Triclinic Sr3Mg3Sn2O from first principles

Sr3Mg3Sn2O was built from Ca6Sn2O (P-3m1) by replacing Ca by Sr, then replacing 50% of the Sr by Mg in an ordered pattern.

How was it computed?
Our DFT code relaxed the cell in PBEsol, with our DFT code's soft PAW datasets, plane waves to 420 eV, Gaussian smearing of 0.1 eV. A copy was also relaxed with the machine-learned potential SevenNet-l3i5 and r2SCAN (our DFT code).

Computing times, on virtual CPUs of a shared AMD EPYC server
Method | k-points | One run
PBEsol (our DFT code) | 6×6×6 | 2.4 min on 1 CPU
r2SCAN (our DFT code) | 6×6×6 | 2.9 min on 1 CPU
MS-PBEl (VASP) | 6×6×6 | not given
HSE06 (VASP) | 3×3×3 | not given
SevenNet-l3i5 | n/a | under 1 s on 1 CPU
One run is the wall time to compute the 9-atom cell from scratch, at fixed geometry with those k-points, plus any analysis of its bands, orbitals and charges, which differs between methods.

The density of states is a broadened average over interpolated bands, and can be 20% or more from the value at the Fermi level itself.

Where are the atoms?
The crystal is triclinic (P1). Its primitive cell in fractional coordinates:
a, b, c = 6.898, 6.704, 5.653 Å; α, β, γ = 98.87°, 81.78°, 116.41°
O 0.9892 0.9792 0.9905
Mg 0.0949 0.8204 0.1891
Mg 0.8839 0.1558 0.8082
Mg 0.8864 0.6944 0.7164
Sr 0.1401 0.3454 0.2821
Sr 0.6295 0.8452 0.2581
Sr 0.3817 0.1573 0.7404
Sn 0.3216 0.6376 0.7935
Sn 0.6728 0.3648 0.2217

What is known of its stability?
At 0 K, PBEsol finds no imaginary vibration at the zone centre. Its PBEsol energy of mixing from Sr6Sn2O and Mg6Sn2O in the P-3m1 structure is −29 meV/atom.

What does the calculation predict?
Formation energy (eV/atom): PBEsol gives −0.874, SevenNet-l3i5 gives −0.859, r2SCAN gives −0.918
Volume per atom (Å³): PBEsol gives 25.61, SevenNet-l3i5 gives 27.08, r2SCAN gives 26.67
Bulk modulus (GPa): PBEsol gives 36, SevenNet-l3i5 gives 25, r2SCAN gives 32
Density of states within 0.4 eV of E_F (states/eV per atom): PBEsol gives 0.29, r2SCAN gives 0.23
Shear modulus (GPa): PBEsol gives 23, SevenNet-l3i5 gives 14, r2SCAN gives 22

It has no band gap in PBEsol. Local-orbital PBEsol in the program CP2K has no result, as it failed a test of convergence.